Relaxed structures: Cu4InGe

In Cu4InGe, every Cu atom was replaced by Li, Pd, Ag or Au. Each began in the structure of Cu4InGe, and the atoms and the lattice relaxed within its symmetry.

Au4InGe (P-6m2), held on the lattice of Cu4InGe, relaxed in PBE (VASP):
{"group": "P-6m2", "cell": {"a": 4.369, "c": 5.379}, "sites": [["Au", "1c", "1/3", "2/3", 0], ["Au", "1f", "2/3", "1/3", 0.5], ["Au", "2g", 0, 0, 0.2485], ["Ge", "1e", "2/3", "1/3", 0], ["In", "1d", "1/3", "2/3", 0.5]]}
